Relaxed structures: Bi2Te3O10

Biaxial strain was applied to Bi2Te3O10 in the (001) plane. Positive strain is tensile. The atoms and the rest of the lattice relaxed, so that the only stress is the imposed one.

Bi2Te3O10 (C2/c), -0.75% biaxial strain in the (001) plane, relaxed in r2SCAN (VASP):
{"group": "C2/c", "cell": {"a": 16.144, "b": 7.769, "c": 8.229, "beta": 110.71}, "sites": [["Bi", "8f", 0.1877, 0.1545, 0.656], ["O", "8f", 0.0163, 0.2216, 0.4442], ["O", "8f", 0.1013, 0.0356, 0.8206], ["O", "8f", 0.136, 0.381, 0.7557], ["O", "8f", 0.1935, 0.2751, 0.1194], ["O", "8f", 0.2013, 0.3845, 0.5034], ["Te", "4e", 0, 0.0923, 0.25], ["Te", "8f", 0.118, 0.4331, 0.966]]}

Bi2Te3O10 (C2/c), -0.75% biaxial strain in the (001) plane, relaxed in PBEsol (VASP):
{"group": "C2/c", "cell": {"a": 15.964, "b": 7.716, "c": 8.112, "beta": 109.66}, "sites": [["Bi", "8f", 0.1889, 0.1524, 0.6569], ["O", "8f", 0.0139, 0.2328, 0.4463], ["O", "8f", 0.1026, 0.0293, 0.8276], ["O", "8f", 0.1317, 0.3824, 0.7537], ["O", "8f", 0.1927, 0.2703, 0.1221], ["O", "8f", 0.2036, 0.3856, 0.5061], ["Te", "4e", 0, 0.1001, 0.25], ["Te", "8f", 0.116, 0.4348, 0.9736]]}

Bi2Te3O10 (C2/c), -1.5% biaxial strain in the (001) plane, relaxed in r2SCAN (VASP):
{"group": "C2/c", "cell": {"a": 16.022, "b": 7.71, "c": 8.257, "beta": 110.64}, "sites": [["Bi", "8f", 0.1886, 0.1531, 0.6568], ["O", "8f", 0.0154, 0.2228, 0.4435], ["O", "8f", 0.1018, 0.036, 0.8221], ["O", "8f", 0.1357, 0.3814, 0.7556], ["O", "8f", 0.1928, 0.2732, 0.1191], ["O", "8f", 0.2013, 0.3848, 0.5039], ["Te", "4e", 0, 0.0933, 0.25], ["Te", "8f", 0.117, 0.432, 0.9651]]}

Bi2Te3O10 (C2/c), -1.5% biaxial strain in the (001) plane, relaxed in PBEsol (VASP):
{"group": "C2/c", "cell": {"a": 15.844, "b": 7.658, "c": 8.141, "beta": 109.65}, "sites": [["Bi", "8f", 0.1896, 0.1509, 0.1574], ["O", "8f", 0.0132, 0.2334, 0.9456], ["O", "8f", 0.1031, 0.0305, 0.3293], ["O", "8f", 0.1311, 0.3828, 0.2533], ["O", "8f", 0.1922, 0.2681, 0.6217], ["O", "8f", 0.2036, 0.386, 0.0065], ["Te", "4e", 0, 0.1003, 0.75], ["Te", "8f", 0.1149, 0.4335, 0.4726]]}

Bi2Te3O10 (C2/c), -2.25% biaxial strain in the (001) plane, relaxed in r2SCAN (VASP):
{"group": "C2/c", "cell": {"a": 15.901, "b": 7.651, "c": 8.289, "beta": 110.6}, "sites": [["Bi", "8f", 0.1895, 0.1516, 0.1576], ["O", "8f", 0.0147, 0.224, 0.9427], ["O", "8f", 0.1022, 0.0366, 0.3235], ["O", "8f", 0.1354, 0.3819, 0.2555], ["O", "8f", 0.1923, 0.2712, 0.6186], ["O", "8f", 0.2013, 0.3851, 0.0044], ["Te", "4e", 0, 0.0942, 0.75], ["Te", "8f", 0.116, 0.4308, 0.464]]}

Bi2Te3O10 (C2/c), -2.25% biaxial strain in the (001) plane, relaxed in PBEsol (VASP):
{"group": "C2/c", "cell": {"a": 15.723, "b": 7.6, "c": 8.18, "beta": 109.68}, "sites": [["Bi", "8f", 0.1904, 0.1495, 0.158], ["O", "8f", 0.0128, 0.2337, 0.9448], ["O", "8f", 0.1035, 0.0321, 0.3306], ["O", "8f", 0.1307, 0.3834, 0.253], ["O", "8f", 0.1917, 0.2658, 0.6213], ["O", "8f", 0.2037, 0.3866, 0.0072], ["Te", "4e", 0, 0.1003, 0.75], ["Te", "8f", 0.1139, 0.432, 0.4712]]}

Bi2Te3O10 (C2/c), -2.25% biaxial strain in the (001) plane, other dimensions held, relaxed in r2SCAN (VASP):
{"group": "C2/c", "cell": {"a": 15.9, "b": 7.651, "c": 8.188, "beta": 110.41}, "sites": [["Bi", "8f", 0.1896, 0.15, 0.6571], ["O", "8f", 0.0138, 0.2236, 0.4443], ["O", "8f", 0.1024, 0.0362, 0.8261], ["O", "8f", 0.1348, 0.3817, 0.7543], ["O", "8f", 0.1919, 0.2718, 0.1192], ["O", "8f", 0.2011, 0.3844, 0.5033], ["Te", "4e", 0, 0.0935, 0.25], ["Te", "8f", 0.1155, 0.4323, 0.9653]]}

Bi2Te3O10 (C2/c), -2.25% biaxial strain in the (001) plane, other dimensions held, relaxed in PBEsol (VASP):
{"group": "C2/c", "cell": {"a": 15.724, "b": 7.6, "c": 8.058, "beta": 109.29}, "sites": [["Bi", "8f", 0.1908, 0.1477, 0.1583], ["O", "8f", 0.0116, 0.2333, 0.9465], ["O", "8f", 0.1034, 0.032, 0.3338], ["O", "8f", 0.1302, 0.3835, 0.2522], ["O", "8f", 0.191, 0.2664, 0.6219], ["O", "8f", 0.2036, 0.386, 0.0068], ["Te", "4e", 0, 0.0993, 0.75], ["Te", "8f", 0.1132, 0.4342, 0.4737]]}
